Relaxed structures: NiO2

The crystal structure of NiO2 was changed from I4/m to C2/m, P63/mmc, P-3m1 or R-3m. The composition was held, and the atoms and the lattice relaxed within each structure's symmetry.

NiO2 (I4/m), relaxed in PBE+D3(BJ) (VASP):
{"group": "I4/m", "cell": {"a": 9.491, "c": 2.847}, "sites": [["Ni", "8h", 0.1493, 0.333, 0.5], ["O", "8h", 0.0445, 0.6756, 0.5], ["O", "8h", 0.1535, 0.201, 0]]}

NiO2 (R-3m), started as C2/m, relaxed in PBE+D3(BJ) (VASP):
{"group": "R-3m", "cell": {"a": 2.818, "c": 13.329}, "sites": [["Ni", "3a", 0, 0, 0], ["O", "6c", 0, 0, 0.2626]]}

NiO2 (P63/mmc), unstable to distortion according to a learned potential, relaxed in PBE+D3(BJ) (VASP):
{"group": "P6_3/mmc", "cell": {"a": 2.814, "c": 9.566}, "sites": [["Ni", "2a", 0, 0, 0], ["O", "4f", "1/3", "2/3", 0.5989]]}
